Al3B4N4P3 (R3m)

The starting structure is that of BN (F-43m), with 3/7 of the B replaced by Al and 3/7 of the N replaced by P in one ordered arrangement.

Structure relaxed by r2SCAN+rVV10 in the program VASP.

Computing times, on virtual CPUs of a shared Intel Xeon server
Method | k-points | One run
r2SCAN+rVV10 (VASP) | 13×13×13 | 4.1 min on 16 CPUs
MS-B86bl (VASP) | 13×13×13 | 3.8 min on 8 CPUs
One run is the wall time to compute the 14-atom cell from scratch, at fixed geometry with those k-points, plus any analysis of its bands, orbitals and charges, which differs between methods.

A machine-learned potential finds that this structure, once disturbed, distorts and gains at least 56 meV per atom. The formation energy's elemental references include orthorhombic P. The density of states is a broadened average over interpolated bands, and can be 20% or more from the value at the Fermi level itself.

The crystal is trigonal (R3m). Its primitive cell in fractional coordinates:
a, b, c = 2.951, 2.951, 20.041 Å; α, β, γ = 90°, 94.22°, 120°
B 0.0148 0.0074 0.0221
B 0.6835 0.8417 0.5252
B 0.2605 0.1303 0.3908
B 0.4399 0.72 0.1599
N 0.6655 0.3328 0.9983
N 0.2469 0.6235 0.8704
N 0.9107 0.4553 0.366
N 0.4923 0.7461 0.2384
Al 0.6015 0.3008 0.9023
Al 0.1828 0.5914 0.7743
Al 0.8477 0.4239 0.2716
P 0.7478 0.8739 0.6217
P 0.3258 0.1629 0.4887
P 0.0802 0.0401 0.1203

Property | r2SCAN+rVV10
Formation energy (eV/atom) | −0.602
Volume per atom (Å³) | 10.76
Density of states within 0.4 eV of E_F (states/eV per atom) | 0.09

It has no band gap in r2SCAN+rVV10.